Relaxed structures: WSSe

Biaxial strain was applied to WSSe in the (0001) plane. Positive strain is tensile. Indices refer to the conventional cell of the ordered crystal (R3m). The atoms and the rest of the lattice relaxed, so that the only stress is the imposed one.

WSSe (R3m), relaxed in rev-vdW-DF2 (Quantum ESPRESSO):
{"group": "R3m", "cell": {"a": 3.238, "c": 19.103}, "sites": [["S", "3a", 0, 0, 0.2504], ["Se", "3a", 0, 0, 0.4206], ["W", "3a", 0, 0, 0.9977]]}

WSSe (R3m), relaxed in BEEF-vdW (VASP):
{"group": "R3m", "cell": {"a": 3.26, "c": 20.484}, "sites": [["S", "3a", 0, 0, 0.2559], ["Se", "3a", 0, 0, 0.4151], ["W", "3a", 0, 0, 0.9977]]}

WSSe (R3m), relaxed in HSE06+D3(BJ) (VASP):
{"group": "R3m", "cell": {"a": 3.179, "c": 18.19}, "sites": [["S", "3a", 0, 0, 0.7529], ["Se", "3a", 0, 0, 0.5758], ["W", "3a", 0, 0, 0.0025]]}

WSSe (R3m), +0.5% biaxial strain in the (0001) plane, relaxed in r2SCAN+D3(BJ) (VASP):
{"group": "R3m", "cell": {"a": 3.251, "c": 18.97}, "sites": [["S", "3a", 0, 0, 0.7492], ["Se", "3a", 0, 0, 0.5797], ["W", "3a", 0, 0, 0.0024]]}

WSSe (R3m), +0.5% biaxial strain in the (0001) plane, relaxed in rev-vdW-DF2 (Quantum ESPRESSO):
{"group": "R3m", "cell": {"a": 3.254, "c": 19.042}, "sites": [["S", "3a", 0, 0, 0.7496], ["Se", "3a", 0, 0, 0.5794], ["W", "3a", 0, 0, 0.0023]]}

WSSe (R3m), +0.5% biaxial strain in the (0001) plane, relaxed in LDA (GPAW):
{"group": "R3m", "cell": {"a": 3.204, "c": 18.511}, "sites": [["S", "3a", 0, 0, 0.2489], ["Se", "3a", 0, 0, 0.4223], ["W", "3a", 0, 0, 0.9975]]}

WSSe (R3m), +0.5% biaxial strain in the (0001) plane, relaxed in BEEF-vdW (VASP):
{"group": "R3m", "cell": {"a": 3.276, "c": 20.434}, "sites": [["S", "3a", 0, 0, 0.256], ["Se", "3a", 0, 0, 0.415], ["W", "3a", 0, 0, 0.9977]]}

WSSe (R3m), +0.5% biaxial strain in the (0001) plane, relaxed in HSE06+D3(BJ) (VASP):
{"group": "R3m", "cell": {"a": 3.194, "c": 18.142}, "sites": [["S", "3a", 0, 0, 0.2471], ["Se", "3a", 0, 0, 0.4241], ["W", "3a", 0, 0, 0.9975]]}

WSSe (R3m), +1% biaxial strain in the (0001) plane, relaxed in r2SCAN+D3(BJ) (VASP):
{"group": "R3m", "cell": {"a": 3.267, "c": 18.921}, "sites": [["S", "3a", 0, 0, 0.7491], ["Se", "3a", 0, 0, 0.5798], ["W", "3a", 0, 0, 0.0024]]}

WSSe (R3m), +1% biaxial strain in the (0001) plane, relaxed in rev-vdW-DF2 (Quantum ESPRESSO):
{"group": "R3m", "cell": {"a": 3.27, "c": 18.983}, "sites": [["S", "3a", 0, 0, 0.7496], ["Se", "3a", 0, 0, 0.5795], ["W", "3a", 0, 0, 0.0023]]}

WSSe (R3m), +1% biaxial strain in the (0001) plane, relaxed in LDA (GPAW):
{"group": "R3m", "cell": {"a": 3.22, "c": 18.449}, "sites": [["S", "3a", 0, 0, 0.7511], ["Se", "3a", 0, 0, 0.5777], ["W", "3a", 0, 0, 0.0026]]}

WSSe (R3m), +1% biaxial strain in the (0001) plane, relaxed in BEEF-vdW (VASP):
{"group": "R3m", "cell": {"a": 3.292, "c": 20.382}, "sites": [["S", "3a", 0, 0, 0.2561], ["Se", "3a", 0, 0, 0.4149], ["W", "3a", 0, 0, 0.9977]]}

WSSe (R3m), +1% biaxial strain in the (0001) plane, relaxed in HSE06+D3(BJ) (VASP):
{"group": "R3m", "cell": {"a": 3.21, "c": 18.096}, "sites": [["S", "3a", 0, 0, 0.2472], ["Se", "3a", 0, 0, 0.424], ["W", "3a", 0, 0, 0.9975]]}

WSSe (R3m), +1.5% biaxial strain in the (0001) plane, relaxed in r2SCAN+D3(BJ) (VASP):
{"group": "R3m", "cell": {"a": 3.283, "c": 18.871}, "sites": [["S", "3a", 0, 0, 0.749], ["Se", "3a", 0, 0, 0.5799], ["W", "3a", 0, 0, 0.0024]]}

WSSe (R3m), +1.5% biaxial strain in the (0001) plane, relaxed in rev-vdW-DF2 (Quantum ESPRESSO):
{"group": "R3m", "cell": {"a": 3.287, "c": 18.926}, "sites": [["S", "3a", 0, 0, 0.7495], ["Se", "3a", 0, 0, 0.5795], ["W", "3a", 0, 0, 0.0023]]}

WSSe (R3m), +1.5% biaxial strain in the (0001) plane, relaxed in LDA (GPAW):
{"group": "R3m", "cell": {"a": 3.236, "c": 18.388}, "sites": [["S", "3a", 0, 0, 0.751], ["Se", "3a", 0, 0, 0.5777], ["W", "3a", 0, 0, 0.0026]]}

WSSe (R3m), +1.5% biaxial strain in the (0001) plane, relaxed in BEEF-vdW (VASP):
{"group": "R3m", "cell": {"a": 3.309, "c": 20.332}, "sites": [["S", "3a", 0, 0, 0.7438], ["Se", "3a", 0, 0, 0.5851], ["W", "3a", 0, 0, 0.0023]]}

WSSe (R3m), +1.5% biaxial strain in the (0001) plane, relaxed in r2SCAN+rVV10 (VASP):
{"group": "R3m", "cell": {"a": 3.282, "c": 18.984}, "sites": [["S", "3a", 0, 0, 0.7485], ["Se", "3a", 0, 0, 0.5804], ["W", "3a", 0, 0, 0.0023]]}

WSSe (R3m), +1.5% biaxial strain in the (0001) plane, relaxed in HSE06+D3(BJ) (VASP):
{"group": "R3m", "cell": {"a": 3.226, "c": 18.052}, "sites": [["S", "3a", 0, 0, 0.2473], ["Se", "3a", 0, 0, 0.4239], ["W", "3a", 0, 0, 0.9975]]}

WSSe (R3m), +1.5% biaxial strain in the (0001) plane, other dimensions held, relaxed in r2SCAN+D3(BJ) (VASP):
{"group": "R3m", "cell": {"a": 3.283, "c": 19.022}, "sites": [["S", "3a", 0, 0, 0.7484], ["Se", "3a", 0, 0, 0.5805], ["W", "3a", 0, 0, 0.0024]]}

WSSe (R3m), +1.5% biaxial strain in the (0001) plane, other dimensions held, relaxed in rev-vdW-DF2 (Quantum ESPRESSO):
{"group": "R3m", "cell": {"a": 3.287, "c": 19.098}, "sites": [["S", "3a", 0, 0, 0.7488], ["Se", "3a", 0, 0, 0.5802], ["W", "3a", 0, 0, 0.0023]]}

WSSe (R3m), +1.5% biaxial strain in the (0001) plane, other dimensions held, relaxed in LDA (GPAW):
{"group": "R3m", "cell": {"a": 3.236, "c": 18.573}, "sites": [["S", "3a", 0, 0, 0.7502], ["Se", "3a", 0, 0, 0.5785], ["W", "3a", 0, 0, 0.0025]]}

WSSe (R3m), +1.5% biaxial strain in the (0001) plane, other dimensions held, relaxed in BEEF-vdW (VASP):
{"group": "R3m", "cell": {"a": 3.309, "c": 20.482}, "sites": [["S", "3a", 0, 0, 0.7433], ["Se", "3a", 0, 0, 0.5857], ["W", "3a", 0, 0, 0.0023]]}

WSSe (R3m), +1.5% biaxial strain in the (0001) plane, other dimensions held, relaxed in HSE06+D3(BJ) (VASP):
{"group": "R3m", "cell": {"a": 3.226, "c": 18.183}, "sites": [["S", "3a", 0, 0, 0.2479], ["Se", "3a", 0, 0, 0.4233], ["W", "3a", 0, 0, 0.9975]]}
